Orthorhombic W2MnB2 from first principles

The starting structure is Materials Project mp-19789.

Method
VASP relaxed the atoms and the lattice in PBE, with PBE PAW potentials (B, Mn_pv, W_sv), a 520 eV cutoff, Gaussian smearing of 0.1 eV and 8×5×2 k-points along the computed cell's own vectors. The spins are collinear and spin–orbit coupling is left out, so no moment has an orbital part. An atom's moment is the part within a sphere round it, so the atoms' moments needn't add up to the cell's. In a test, such moments on V to Ni lay typically 0.2 to 0.4 μB from measured ordered moments. In a test, a search of spin orders like the one below ended with antiparallel spins for three in four known antiferromagnets, and with parallel ones for seven in eight ferromagnets.

Computing times, on virtual CPUs of a shared server
Method | k-points | Work | Runs | Total CPU time
PBE (VASP) | 8×5×2 | 1 cell of 20 atoms, relaxed | 11 | 2.6 h
A total includes any relaxation, mostly from another method's geometry, and further runs for band edges, spin states, other properties or references, whose cells and meshes can differ.

The relaxed crystal lies within 0.1 Å of the higher symmetry P4/mbm. In a test of crystals so near a higher symmetry, about one in twenty had stopped over 1 meV per atom short of its minimum. The PBE formation energy is against the pure elements, each relaxed by the same method, and has no fitted corrections. In a test on known compounds, such values lay typically 0.05 eV per atom from measured enthalpies, and over 0.18 in one case of ten. It doesn't show whether the crystal is stable against other compounds.

Structure
The crystal is orthorhombic (Pbam). Its 20-atom cell in extended XYZ format, in Å:
20
Lattice="0 0 3.1825 5.8061 0 0 0 11.5664 0" pbc="T T T"
B 3.563 0.661 0
B 2.243 5.122 0
B 5.146 3.553 0
B 0.66 2.231 0
B 3.563 6.444 0
B 2.243 10.905 0
B 5.146 9.336 0
B 0.66 8.014 0
Mn 2.903 2.892 0
Mn 0 0 0
Mn 2.903 8.675 0
Mn 0 5.783 0
W 3.936 4.752 1.591
W 1.87 1.031 1.591
W 1.033 3.923 1.591
W 4.773 1.86 1.591
W 3.936 10.535 1.591
W 1.87 6.814 1.591
W 1.033 9.706 1.591
W 4.773 7.644 1.591

Spin moments in μB, in the same order of atoms:
PBE: −0.02 0.00 0.00 −0.02 0.02 0.00 0.00 0.02 1.94 1.94 −1.94 −1.94 −0.02 0.00 0.02 0.00 0.02 0.00 −0.02 0.00

Results
Net spin moment of the 20-atom cell: PBE gives 0.00 μB
Formation energy: PBE gives −0.413 eV/atom
Volume: PBE gives 10.69 Å³ per atom

In PBE the state given has antiparallel spins that cancel, and no gap or one of under 0.1 eV. Its spins started with sizes of 4 μB on Mn. The cell was doubled to hold this order. The crystal was first relaxed from a start with parallel spins, and two other patterns of signs were then tried at that geometry. The lower lay 17 meV per atom of Mn below the first state, so it was relaxed in its turn and is the one given. The first had parallel spins, with a net moment of 8.53 μB for this cell. An order that wasn't tried may lie lower. The relaxation kept the symmetry of the atoms and their starting spins. Any distortions of under 0.02 Å were then averaged out. The crystal started in the space group P4/mbm and ended in Pbam. That change may belong to this one state at 0 K, and need not be seen in a sample.